Relaxed structures from a DFT study of C on Hf's site in HfZrO4 (Cmmm)

They can include metastable forms and reference structures, such as a clean host or a free molecule. Learned potentials proposed many of the starting structures, and made any amorphous part.

A periodic cell (CHf11O48Zr12), relaxed in r2SCAN:
72
Lattice="6.855 -6.8707 0 -6.855 -6.8707 0 0 0 -9.7154" pbc="T T T"
O -1.365 -10.285 -9.714
O 4.643 -6.883 -9.714
O 0.278 -12.47 -8.57
Zr -0.011 -10.197 -8.112
O -3.485 -8.963 -8.1
O 3.421 -8.994 -8.062
O -0.049 -8.194 -8.103
Zr 3.47 -6.872 -8.145
O -0.048 -5.588 -8.072
O -3.462 -4.768 -8.127
O 3.398 -4.748 -8.103
Zr -0.014 -3.403 -8.096
Zr -3.366 -6.863 -8.025
O -0.004 -1.466 -7.842
O -1.352 -10.398 -6.527
O 1.312 -10.358 -6.5
O -2.099 -6.876 -6.464
Hf 0.042 -6.886 -6.459
O -4.781 -6.839 -6.491
O 4.795 -6.795 -6.496
Hf -3.438 -3.458 -6.477
Hf 3.389 -3.461 -6.48
Hf -0.005 -0.09 -6.492
O 2.074 -6.885 -6.442
O -1.384 -3.533 -6.449
O 1.341 -3.535 -6.44
O 0.02 -12.44 -4.86
Zr -0.027 -10.398 -4.856
O -3.433 -8.989 -4.857
O 3.432 -8.996 -4.858
O -0.041 -8.243 -4.859
Zr -3.481 -6.876 -4.858
Zr 3.437 -6.872 -4.857
O -0.031 -5.593 -4.858
O -3.484 -4.779 -4.858
O 3.443 -4.761 -4.859
Zr -0.033 -3.499 -4.857
O 0.001 -1.323 -4.858
O -2.1 -6.877 -3.254
Hf 0.042 -6.892 -3.258
O 2.073 -6.887 -3.274
O -1.385 -3.535 -3.267
O 1.341 -3.539 -3.277
O -1.352 -10.402 -3.189
O 1.312 -10.359 -3.214
O -4.78 -6.834 -3.224
O 4.797 -6.792 -3.22
Hf -3.438 -3.458 -3.239
Hf 3.388 -3.462 -3.235
Hf -0.004 -0.087 -3.224
O 0 -1.471 -1.885
O 3.422 -8.994 -1.655
Zr -3.364 -6.864 -1.69
Zr -0.013 -10.203 -1.602
O -3.485 -8.964 -1.617
O -0.053 -8.197 -1.614
Zr 3.471 -6.873 -1.569
O -0.047 -5.59 -1.646
O -3.461 -4.768 -1.589
O 3.4 -4.748 -1.612
Zr -0.014 -3.406 -1.619
O 0.265 -12.471 -1.136
C 0.781 -12.839 0
Hf 3.441 -10.26 -0.001
O 1.349 -10.196 -0.001
O -2.158 -6.899 0.001
O 2.012 -6.886 -0.002
Hf -0.012 -6.785 -0.001
O -4.981 -6.674 -0.005
O -1.36 -3.459 0
O 1.327 -3.478 0
Hf 3.396 -3.444 0

A periodic cell (CHf11O48Zr12, charge +4), relaxed in r2SCAN:
72
Lattice="6.855 -6.8707 0 -6.855 -6.8707 0 0 0 -9.7154" pbc="T T T"
O 1.299 -10.384 -9.658
O -1.347 -10.325 -9.661
Hf 3.408 -10.315 -9.693
O 2.109 -6.838 -9.702
O -1.358 -3.454 -9.699
Hf 3.408 -3.425 -9.694
O -4.938 -6.977 -9.319
O -6.184 -6.83 -8.837
Zr -0.018 -10.042 -8.077
O -3.356 -8.968 -8.059
O 3.423 -8.955 -8.101
O -0.028 -8.085 -8.078
Zr 3.444 -6.859 -8.08
O -0.013 -5.515 -8.071
O -3.379 -4.764 -8.07
O 3.42 -4.765 -8.104
Zr 0.005 -3.452 -8.098
O 0.068 -1.264 -8.102
Zr -3.196 -6.859 -7.973
O -1.321 -10.394 -6.493
O 1.323 -10.362 -6.512
Hf 3.428 -10.297 -6.46
O -4.729 -6.822 -6.47
O 2.146 -6.85 -6.526
O 4.879 -6.797 -6.549
O 1.339 -3.423 -6.459
Hf 3.426 -3.441 -6.458
O -1.329 -3.325 -6.467
Hf -6.763 -6.951 -6.409
Hf 0.082 -6.785 -6.412
O -2.011 -6.841 -6.34
O 0.019 -12.429 -4.88
O 0.029 -8.187 -4.865
Zr 3.53 -6.852 -4.894
O 0.034 -1.286 -4.864
Zr -0.003 -10.287 -4.842
O -3.406 -8.964 -4.848
O 3.381 -8.963 -4.847
Zr -3.458 -6.855 -4.817
O 0.017 -5.53 -4.799
O 3.399 -4.754 -4.826
O -3.412 -4.745 -4.831
Zr -0.001 -3.462 -4.832
Hf 0.018 -13.684 -3.347
O 2.062 -6.87 -3.321
O 1.299 -10.409 -3.178
O -1.343 -10.33 -3.204
Hf 3.399 -10.288 -3.217
O -4.818 -6.86 -3.169
O -2.097 -6.872 -3.172
Hf -0.014 -6.908 -3.244
O 4.771 -6.861 -3.238
O -1.361 -3.362 -3.212
Hf 3.405 -3.416 -3.221
O 1.31 -3.291 -3.188
Zr 3.252 -6.857 -1.722
Zr -0.041 -10.239 -1.566
O -3.427 -8.951 -1.578
O 3.373 -8.961 -1.589
O 0.026 -8.181 -1.571
Zr -3.383 -6.867 -1.636
O 0.024 -5.518 -1.642
O -3.468 -4.774 -1.585
O 3.392 -4.755 -1.607
Zr -0.05 -3.456 -1.594
O -0.273 -12.627 -1.437
O -0.293 -1.083 -1.436
C 6.068 -6.857 -0.921
O 5.003 -6.839 -0.198
O -2.087 -6.838 -0.005
Hf 0.022 -6.762 -0.006
O 1.317 -3.379 -0.002

A periodic cell (CHf11O48Zr12, charge -2), relaxed in r2SCAN:
72
Lattice="6.855 -6.8707 0 -6.855 -6.8707 0 0 0 -9.7154" pbc="T T T"
O 2.15 -6.875 -9.714
Zr 0.04 -10.343 -8.093
O -3.422 -9.003 -8.091
O 3.478 -8.952 -8.112
O 0.085 -8.168 -8.088
Zr -3.51 -6.872 -8.141
O 0.089 -5.577 -8.088
O 3.475 -4.79 -8.111
O -3.425 -4.741 -8.092
Zr 0.04 -3.4 -8.092
Zr 3.237 -6.871 -7.969
O -0.015 -12.28 -7.852
O -0.007 -1.468 -7.846
O 4.745 -6.872 -6.552
Hf -3.389 -10.303 -6.472
O -1.334 -10.199 -6.467
Hf -6.822 -6.875 -6.539
O -2.08 -6.872 -6.483
Hf -0.054 -6.872 -6.462
O -1.336 -3.549 -6.468
Hf -3.388 -3.441 -6.473
O 1.402 -10.229 -6.445
O -4.75 -6.87 -6.449
O 2.087 -6.874 -6.378
O 1.403 -3.519 -6.443
O -0.059 -12.406 -4.859
Zr 0.018 -10.337 -4.858
O -3.437 -8.988 -4.858
O 3.537 -8.976 -4.858
O -0.011 -8.188 -4.857
Zr -3.397 -6.873 -4.859
Zr 3.613 -6.873 -4.86
O -0.013 -5.558 -4.857
O -3.436 -4.755 -4.858
O 3.537 -4.77 -4.858
Zr 0.019 -3.408 -4.859
O -0.062 -1.34 -4.857
O 1.403 -10.228 -3.271
O -4.75 -6.87 -3.267
Hf -0.055 -6.873 -3.254
O 2.088 -6.873 -3.339
O 1.402 -3.52 -3.273
Hf -3.389 -10.304 -3.244
O -1.335 -10.2 -3.248
Hf -6.823 -6.873 -3.178
O -2.08 -6.872 -3.233
O 4.742 -6.872 -3.163
O -1.334 -3.548 -3.247
Hf -3.387 -3.441 -3.243
O -0.015 -12.281 -1.863
O -0.007 -1.468 -1.87
Zr 3.235 -6.871 -1.743
Zr 0.041 -10.345 -1.624
O -3.423 -9.003 -1.625
O 3.477 -8.952 -1.603
O 0.086 -8.169 -1.628
Zr -3.511 -6.872 -1.575
O 0.091 -5.578 -1.628
O 3.473 -4.79 -1.604
O -3.425 -4.741 -1.624
Zr 0.042 -3.401 -1.622
Hf -3.397 -10.296 0
O -1.322 -10.277 -0.001
O 1.392 -10.284 0
O -4.655 -6.875 0
O -2.037 -6.87 -0.001
Hf -0.015 -6.873 0
O 4.979 -6.852 -0.005
C 6.167 -6.852 -0.005
O -1.321 -3.471 -0.001
O 1.392 -3.46 0.001
Hf -3.396 -3.445 0

A periodic cell (CHf11O48Zr12, charge -1, atomic moments summing to 0.7 μB), relaxed in r2SCAN:
72
Lattice="6.855 -6.8707 0 -6.855 -6.8707 0 0 0 -9.7154" pbc="T T T"
O -0.262 -12.449 -8.517
Zr -0.001 -10.28 -8.123
O -3.425 -8.988 -8.062
O 3.498 -8.966 -8.092
O 0.041 -8.222 -8.086
Zr -3.453 -6.869 -8.147
Zr 3.455 -6.852 -8.068
O 0.055 -5.597 -8.093
O -3.39 -4.742 -8.109
O 3.447 -4.747 -8.111
Zr 0.017 -3.408 -8.098
O 0.011 -1.47 -7.818
O -1.317 -10.355 -6.486
O 1.356 -10.417 -6.531
Hf -0.003 -6.882 -6.469
O 2.125 -6.875 -6.495
O -4.77 -6.78 -6.497
O 4.797 -6.829 -6.471
Hf -3.389 -3.456 -6.484
O 1.382 -3.53 -6.451
Hf 3.436 -3.449 -6.476
Hf 0.021 -0.046 -6.529
O -2.052 -6.885 -6.444
O -1.341 -3.538 -6.442
O 0.003 -12.419 -4.859
Zr 0.035 -10.383 -4.857
O -3.438 -8.985 -4.858
O 3.427 -8.989 -4.858
O 0.074 -8.237 -4.858
Zr -3.408 -6.865 -4.858
Zr 3.445 -6.871 -4.859
O 0.054 -5.581 -4.858
O -3.434 -4.756 -4.858
O 3.47 -4.772 -4.858
Zr 0.031 -3.449 -4.858
O 0.022 -1.307 -4.859
O -2.052 -6.885 -3.272
O -1.341 -3.539 -3.273
O 1.383 -3.529 -3.265
O -1.317 -10.353 -3.229
O 1.357 -10.417 -3.184
Hf -0.003 -6.883 -3.246
O 2.125 -6.875 -3.224
O -4.77 -6.782 -3.22
O 4.795 -6.828 -3.246
Hf -3.389 -3.456 -3.232
Hf 3.436 -3.449 -3.239
Hf 0.02 -0.051 -3.195
O 0.009 -1.469 -1.898
O -3.426 -8.988 -1.654
Zr 3.454 -6.853 -1.65
Zr 0 -10.281 -1.593
O 3.497 -8.965 -1.624
O 0.041 -8.222 -1.629
Zr -3.454 -6.869 -1.569
O 0.056 -5.596 -1.622
O -3.39 -4.742 -1.607
O 3.448 -4.748 -1.605
Zr 0.018 -3.407 -1.618
O -0.26 -12.443 -1.193
C -0.607 -13.069 -0.001
Hf -3.433 -10.264 -0.001
O 1.372 -10.282 0
O -1.361 -10.18 0.001
O -4.626 -6.876 0
O -1.999 -6.888 0
Hf 0.036 -6.858 -0.001
O 2.182 -6.905 0.001
O 4.939 -6.65 -0.003
O -1.323 -3.458 0
Hf -3.395 -3.43 0
O 1.362 -3.439 0

A periodic cell (CHf11O48Zr12, charge +1, atomic moments summing to 0.9 μB), relaxed in r2SCAN:
72
Lattice="6.855 -6.8707 0 -6.855 -6.8707 0 0 0 -9.7154" pbc="T T T"
O -1.343 -10.308 -9.664
O 1.329 -10.345 -9.697
O -2.016 -6.871 -9.708
O 2.15 -6.855 -9.709
O -4.663 -6.779 -9.69
Hf -3.432 -3.452 -9.703
O -1.351 -3.462 -9.699
O 1.335 -3.409 -9.698
Hf 3.41 -3.417 -9.704
O 0.104 -13.17 -9.145
Zr 0.013 -10.102 -8.103
O -3.416 -8.992 -8.057
O 3.47 -8.972 -8.082
O 0.037 -8.156 -8.076
Zr -3.418 -6.867 -8.117
Zr 3.476 -6.869 -8.09
O 0.018 -5.578 -8.077
O 3.439 -4.768 -8.12
O -3.386 -4.748 -8.087
Zr -0.003 -3.438 -8.056
O -0.138 -1.543 -7.709
O -1.312 -10.421 -6.512
O 1.335 -10.434 -6.522
O 2.13 -6.856 -6.539
O -4.789 -6.785 -6.494
O 4.828 -6.721 -6.502
Hf -3.397 -3.473 -6.46
Hf 3.427 -3.467 -6.466
O -2.052 -6.847 -6.43
Hf 0.007 -6.806 -6.432
O -1.353 -3.596 -6.374
O 1.369 -3.545 -6.417
Hf 0.035 -0.151 -6.434
Zr 0.017 -10.37 -4.854
O -3.426 -8.968 -4.887
O 3.404 -8.969 -4.888
O 0.036 -8.222 -4.879
Zr 3.455 -6.849 -4.886
O -0.009 -12.445 -4.755
Zr -3.424 -6.851 -4.845
O 0.048 -5.57 -4.783
O -3.454 -4.746 -4.8
O 3.421 -4.747 -4.801
Zr 0.016 -3.489 -4.823
O 0.003 -1.337 -4.846
O 2.074 -6.883 -3.279
O 4.755 -6.946 -3.268
O -1.341 -10.263 -3.237
O 1.328 -10.34 -3.189
Hf 3.424 -10.256 -3.22
Hf -3.432 -10.245 -3.225
Hf -0.031 -6.957 -3.239
O -4.798 -6.901 -3.2
O -2.076 -6.88 -3.244
O -1.335 -3.326 -3.188
O 1.327 -3.275 -3.158
Hf 0 -0.039 -3.237
Zr 3.359 -6.842 -1.7
O -0.318 -12.468 -1.573
Zr -0.037 -10.302 -1.595
O -3.382 -8.963 -1.588
O 3.398 -8.955 -1.579
O 0.028 -8.197 -1.572
Zr -3.454 -6.843 -1.567
O 0.034 -5.508 -1.635
O -3.389 -4.727 -1.637
O 3.393 -4.73 -1.635
Zr -0.023 -3.432 -1.551
O -0.142 -0.946 -1.295
C 6.316 -6.646 -0.579
O 4.961 -6.732 -0.198
Hf 0.029 -6.787 -0.006

A periodic cell (CHf11O48Zr12, charge +3, atomic moments summing to 0.8 μB), relaxed in r2SCAN:
72
Lattice="6.855 -6.8707 0 -6.855 -6.8707 0 0 0 -9.7154" pbc="T T T"
O 1.307 -10.355 -9.678
O -1.356 -10.334 -9.667
Hf 3.41 -10.308 -9.691
Hf 0.035 -6.779 -9.711
O 2.129 -6.846 -9.699
O 1.309 -3.404 -9.704
Hf 3.388 -3.427 -9.695
O -4.911 -6.646 -9.325
O -6.089 -6.273 -8.836
Zr -0.018 -10.069 -8.09
O -3.397 -8.955 -8.075
O 3.45 -8.968 -8.082
O -0.024 -8.118 -8.072
Zr 3.488 -6.87 -8.079
O -0.053 -5.566 -8.078
O -3.362 -4.765 -8.08
O 3.427 -4.769 -8.117
Zr -0.049 -3.4 -8.074
Zr -3.157 -6.861 -7.965
O -0.217 -1.46 -7.881
Hf 0.108 -0.114 -6.584
O -1.336 -10.397 -6.506
O 1.316 -10.407 -6.525
O 2.159 -6.857 -6.545
O -4.698 -6.847 -6.493
O 4.864 -6.704 -6.528
Hf -3.423 -3.461 -6.452
O 1.339 -3.508 -6.458
Hf 3.404 -3.453 -6.466
Hf 0.091 -6.776 -6.417
O -1.367 -3.547 -6.388
O -2.002 -6.839 -6.319
O 0.045 -1.323 -4.956
O 0.019 -12.449 -4.859
Zr -0.006 -10.341 -4.856
O -3.426 -8.967 -4.864
O 3.397 -8.963 -4.871
O 0.034 -8.215 -4.882
Zr 3.532 -6.844 -4.905
Zr -3.479 -6.856 -4.822
O 0.053 -5.563 -4.772
O -3.47 -4.753 -4.799
O 3.393 -4.745 -4.81
Zr 0.001 -3.479 -4.839
Hf 0.012 -0.042 -3.423
Hf -0.017 -6.962 -3.253
O 2.068 -6.892 -3.314
O 4.768 -6.912 -3.251
O 1.302 -10.362 -3.185
Hf -3.456 -10.259 -3.223
O -1.354 -10.292 -3.216
Hf 3.402 -10.263 -3.223
O -4.82 -6.893 -3.175
O -2.101 -6.88 -3.178
O -1.356 -3.35 -3.203
O 1.309 -3.277 -3.174
Zr 3.263 -6.85 -1.726
Zr -0.047 -10.267 -1.58
O -3.457 -8.934 -1.562
O 3.386 -8.95 -1.58
O 0.023 -8.204 -1.567
Zr -3.389 -6.84 -1.638
O 0.039 -5.544 -1.648
O -3.471 -4.757 -1.603
O 3.388 -4.745 -1.624
Zr -0.038 -3.496 -1.577
O -0.303 -12.581 -1.542
O -0.235 -1.029 -1.402
C 6.095 -6.796 -0.952
O 5.033 -6.774 -0.22
O -2.083 -6.86 -0.022
O -1.374 -3.486 -0.016

A periodic cell (CHf11O48Zr12, charge -2), relaxed in r2SCAN:
72
Lattice="6.855 -6.8707 0 -6.855 -6.8707 0 0 0 -9.7154" pbc="T T T"
O -1.367 -10.279 -9.677
O 1.355 -10.254 -9.713
Hf 3.44 -10.271 -9.708
O -2.147 -6.888 -9.685
O 2.034 -6.87 -9.709
O 4.659 -6.864 -9.698
O -1.36 -3.46 -9.702
O 1.341 -3.483 -9.7
Hf 3.407 -3.457 -9.703
C -5.482 -6.286 -8.683
O 0.316 -12.47 -8.363
Zr 0.01 -10.202 -8.108
O -3.521 -8.975 -8.085
O 3.421 -8.997 -8.059
O -0.011 -8.197 -8.081
Zr 3.479 -6.874 -8.136
O -0.03 -5.576 -8.082
O -3.443 -4.761 -8.106
O 3.406 -4.749 -8.085
Zr -0.006 -3.409 -8.087
Zr -3.467 -6.888 -8.005
O -0.003 -1.474 -7.828
O -1.355 -10.363 -6.537
O 1.332 -10.33 -6.482
O -2.091 -6.847 -6.461
Hf 0.026 -6.841 -6.451
O 4.796 -6.8 -6.485
Hf -3.428 -3.46 -6.462
O -1.378 -3.548 -6.45
Hf 3.394 -3.465 -6.455
O 2.071 -6.864 -6.444
O 1.349 -3.551 -6.422
Hf 0.027 -0.123 -6.415
O -4.766 -6.926 -6.234
O -0.029 -12.413 -4.868
O -3.404 -8.992 -4.861
O 3.456 -8.983 -4.878
O -0.052 -8.206 -4.881
Zr 3.447 -6.866 -4.854
O -0.05 -1.366 -4.86
Zr -0.036 -10.369 -4.844
Zr -3.372 -6.868 -4.805
O -0.047 -5.581 -4.825
O -3.448 -4.756 -4.827
O 3.462 -4.75 -4.83
Zr -0.035 -3.468 -4.832
O -1.384 -10.189 -3.251
O 1.342 -10.214 -3.272
O 2.081 -6.885 -3.259
O 1.35 -3.512 -3.267
Hf -3.446 -10.28 -3.226
Hf 3.408 -10.279 -3.235
O -4.752 -6.868 -3.226
Hf 0.048 -6.927 -3.211
O 4.755 -6.893 -3.247
O -1.382 -3.506 -3.239
Hf -0.001 -13.739 -3.126
O -2.082 -6.884 -3.131
O -0.078 -12.253 -1.881
O 0.018 -1.453 -1.827
Zr -0.018 -10.348 -1.612
O -3.514 -8.957 -1.569
O 3.433 -8.98 -1.617
O -0.022 -8.18 -1.591
Zr 3.509 -6.857 -1.567
Zr -3.435 -6.843 -1.625
O -0.013 -5.568 -1.632
O -3.454 -4.738 -1.607
O 3.441 -4.732 -1.621
Zr -0.006 -3.369 -1.609
O -5.06 -6.523 -0.158
Hf -0.025 -6.818 -0.02

A periodic cell (CHf23O96Zr24), relaxed in r2SCAN:
144
Lattice="-13.71 0 0 -6.855 -6.8707 9.7154 -6.855 6.8707 9.7154" pbc="T T T"
O -9.002 -0.001 0
O -4.82 0 0
Zr -3.364 0.006 1.564
Zr -10.212 0.027 1.7
Hf -13.69 -0.081 3.214
Hf -6.803 -0.024 3.236
O -15.752 0.1 3.218
O -11.616 0.064 3.238
O -8.933 0.007 3.251
O -4.77 -0.005 3.253
O -13.697 -1.307 4.83
Zr -3.412 0.016 4.83
O -6.857 1.32 4.831
O -10.295 2.119 4.849
O -17.126 -2.102 4.855
O -10.271 -2.1 4.864
O -6.864 -1.329 4.875
Zr -10.296 0.014 4.891
O -13.689 1.332 4.875
O -17.121 2.127 4.858
Zr -13.712 3.41 4.857
Zr -6.858 3.424 4.871
O -8.213 3.373 6.449
O -5.497 3.373 6.446
O -8.182 -3.51 6.529
O -5.513 -3.462 6.508
Hf -17.129 -3.42 6.471
O -15.055 -3.427 6.479
O -12.358 -3.428 6.474
Hf -10.285 -3.44 6.486
O -15.784 0.011 6.471
Hf -13.715 0.025 6.473
O -11.627 0.002 6.489
O -8.933 0.019 6.479
O -4.763 0.018 6.462
Hf -6.844 0.051 6.456
Hf -17.149 3.445 6.47
O -15.058 3.445 6.474
O -12.37 3.443 6.471
Hf -10.277 3.436 6.482
O -6.835 5.445 7.872
O -13.738 -5.549 8.09
O -17.135 -4.739 8.116
O -10.307 -4.738 8.101
Zr -13.697 -3.429 8.088
Zr -6.843 -3.291 8.113
O -17.123 -2.088 8.08
O -10.264 -2.101 8.091
O -13.708 -1.318 8.089
O -6.851 -1.286 8.097
Zr -17.131 0.027 8.087
Zr -10.273 0.011 8.109
O -13.71 1.326 8.101
O -6.846 1.326 8.08
O -17.12 2.135 8.098
O -10.298 2.116 8.103
Zr -13.711 3.437 8.1
Zr -6.859 3.503 8.106
O -17.181 4.796 8.102
O -10.275 4.756 8.081
O -13.741 5.549 8.102
O -6.568 -5.572 8.579
Hf -13.709 -6.861 9.715
O -9.041 -6.85 9.716
O -18.678 -6.652 9.714
C -19.77 -5.947 9.716
Hf -17.104 -3.379 9.715
O -15.04 -3.411 9.716
O -12.361 -3.421 9.716
Hf -10.282 -3.434 9.716
O -8.191 -3.395 9.716
O -19.189 -3.304 9.715
O -18.475 0.018 9.715
O -15.79 0.004 9.716
Hf -13.71 -0.011 9.715
O -11.626 -0.007 9.715
O -8.922 0.012 9.716
Hf -20.55 0.115 9.716
O -19.217 3.415 9.716
O -8.207 3.418 9.715
Hf -17.15 3.455 9.716
O -15.063 3.451 9.715
O -12.367 3.451 9.716
Hf -10.275 3.458 9.715
O -20.271 -5.572 10.858
O -13.738 -5.549 11.341
O -17.136 -4.739 11.315
O -10.307 -4.738 11.331
Zr -13.697 -3.43 11.344
Zr -20.551 -3.291 11.319
O -10.265 -2.101 11.34
O -20.559 -1.286 11.334
O -13.708 -1.319 11.342
Zr -17.131 0.027 11.344
Zr -10.274 0.011 11.323
O -13.711 1.326 11.33
O -17.12 2.135 11.333
O -10.298 2.116 11.328
Zr -13.711 3.437 11.332
Zr -20.569 3.504 11.326
O -17.181 4.796 11.328
O -13.741 5.549 11.329
O -17.123 -2.088 11.351
O -20.556 1.326 11.351
O -10.276 4.756 11.35
O -20.546 5.446 11.557
O -21.891 -3.508 12.902
O -19.222 -3.462 12.924
Hf -10.284 -3.44 12.945
O -11.627 0.002 12.942
Hf -10.277 3.436 12.949
Hf -17.129 -3.42 12.96
O -15.055 -3.428 12.951
O -12.358 -3.428 12.957
O -22.643 0.019 12.952
O -18.473 0.019 12.969
O -15.785 0.011 12.96
Hf -13.715 0.025 12.957
Hf -20.554 0.052 12.975
O -21.923 3.375 12.982
O -19.207 3.374 12.985
Hf -17.149 3.445 12.961
O -15.058 3.445 12.958
O -12.37 3.443 12.96
Zr -10.297 0.014 14.54
O -23.981 -2.099 14.567
O -17.126 -2.102 14.576
O -20.573 -1.328 14.556
O -13.698 -1.307 14.601
Zr -17.122 0.016 14.601
O -20.567 1.321 14.6
O -13.688 1.332 14.555
O -17.122 2.127 14.573
O -10.295 2.119 14.581
Zr -20.568 3.425 14.561
Zr -13.712 3.41 14.575
Hf -13.69 -0.082 16.216
O -22.643 0.007 16.18
Hf -20.513 -0.023 16.195
O -18.48 -0.004 16.178
O -15.752 0.101 16.213
O -11.616 0.066 16.193
Zr -23.922 0.027 17.732
Zr -17.074 0.006 17.867

A periodic cell (CHf23O96Zr24, charge +2), relaxed in r2SCAN:
144
Lattice="-13.71 0 0 -6.855 -6.8707 9.7154 -6.855 6.8707 9.7154" pbc="T T T"
Zr -3.341 -0.016 1.646
Zr -10.226 -0.007 1.656
O -8.921 -0.006 3.241
Hf -6.82 -0.008 3.22
O -4.707 -0.017 3.167
O -15.731 0.127 3.247
O -11.646 0.054 3.208
Hf -13.68 -0.209 3.356
O -10.296 -2.11 4.843
O -3.416 -2.11 4.842
O -6.821 -1.323 4.845
Zr -13.707 3.367 4.846
O -13.7 -1.379 4.92
Zr -17.118 0.005 4.869
Zr -10.287 0.002 4.874
O -13.698 1.287 4.903
O -6.823 1.312 4.855
O -10.265 2.109 4.868
O -3.462 2.113 4.875
Zr -6.845 3.414 4.859
O -15.064 -3.47 6.489
O -12.359 -3.465 6.493
O -5.528 -3.485 6.504
Hf -17.141 -3.431 6.473
Hf -10.287 -3.43 6.466
O -8.195 -3.432 6.469
O -15.787 -0.011 6.474
Hf -13.705 0.01 6.525
O -11.621 -0.017 6.48
O -8.927 -0.006 6.462
Hf -6.848 -0.023 6.459
O -4.769 -0.008 6.463
O -15.055 3.435 6.468
O -12.367 3.434 6.469
Hf -17.139 3.454 6.477
Hf -10.284 3.452 6.471
O -8.189 3.519 6.487
O -5.526 3.556 6.506
O -7.067 -5.653 8.062
O -13.696 -5.589 8.09
O -17.149 -4.768 8.084
O -10.267 -4.769 8.08
Zr -13.714 -3.463 8.094
Zr -6.886 -3.425 8.1
O -17.154 -2.118 8.096
O -10.258 -2.12 8.097
O -13.71 -1.346 8.104
O -6.865 -1.323 8.11
Zr -17.137 -0.001 8.092
Zr -10.276 -0.003 8.098
O -13.707 1.312 8.112
O -6.85 1.377 8.058
O -17.149 2.118 8.082
O -10.278 2.114 8.078
Zr -13.712 3.42 8.099
Zr -6.87 3.461 8.134
O -17.152 4.772 8.109
O -10.262 4.769 8.108
O -13.694 5.526 8.121
O -18.644 -6.79 9.734
O -19.237 -3.486 9.716
O -15.058 -3.457 9.716
O -12.362 -3.459 9.717
O -8.186 -3.482 9.749
Hf -17.134 -3.45 9.707
Hf -10.292 -3.449 9.706
O -18.497 0.01 9.697
O -15.795 -0.014 9.706
Hf -13.71 -0.029 9.709
O -11.626 -0.018 9.706
O -8.928 0.01 9.708
Hf -6.858 0.101 9.686
Hf -17.142 3.434 9.713
O -15.061 3.436 9.711
O -12.362 3.438 9.714
Hf -10.285 3.423 9.708
O -8.201 3.406 9.702
O -19.232 3.458 9.709
O -15.831 6.853 9.698
Hf -13.677 6.864 9.712
O -11.521 6.858 9.719
O -20.029 -6.473 10.089
O -13.701 -5.567 11.324
O -17.115 -4.776 11.322
O -10.256 -4.788 11.304
Zr -13.712 -3.45 11.334
Zr -20.549 -3.214 11.311
O -17.171 -2.126 11.328
O -10.262 -2.13 11.332
O -20.564 -1.274 11.318
O -13.71 -1.339 11.324
Zr -17.147 -0.004 11.311
Zr -10.285 -0.008 11.319
O -20.574 1.299 11.338
O -13.711 1.316 11.309
O -17.139 2.107 11.321
O -10.299 2.103 11.323
Zr -13.713 3.43 11.33
O -17.162 4.759 11.339
O -10.196 4.76 11.331
O -13.702 5.548 11.328
Zr -20.572 3.452 11.354
O -20.727 5.362 11.673
O -21.885 -3.541 12.889
O -19.234 -3.547 12.893
Hf -17.131 -3.458 12.944
O -12.356 -3.462 12.945
Hf -10.277 -3.465 12.941
O -22.649 -0.001 12.949
O -18.499 -0.003 12.93
O -15.798 -0.007 12.928
Hf -13.716 0.002 12.893
O -11.633 -0.007 12.938
O -12.361 3.43 12.944
O -15.052 -3.455 12.957
Hf -20.572 0.055 12.984
O -21.927 3.269 13.02
O -19.21 3.344 12.994
Hf -17.145 3.412 12.953
O -15.053 3.428 12.955
Hf -10.266 3.402 12.955
O -23.963 -2.124 14.541
O -17.178 -2.125 14.541
O -20.572 -1.36 14.543
O -13.713 -1.34 14.505
Zr -17.146 -0.011 14.527
Zr -10.291 -0.01 14.543
O -13.716 1.314 14.55
O -20.557 1.27 14.626
O -17.123 2.099 14.579
O -10.32 2.097 14.587
Zr -20.565 3.348 14.588
Zr -13.7 3.437 14.562
O -15.798 -0.066 16.13
Hf -13.716 -0.037 16.051
Hf -20.578 -0.081 16.205
O -22.672 -0.021 16.21
O -18.481 -0.025 16.19
O -11.656 -0.033 16.173
Zr -17.144 0.004 17.731
Zr -24.012 0.005 17.768
O -13.8 -1.024 17.981
C -14.117 0.131 18.699
O -15.379 0.123 19.235
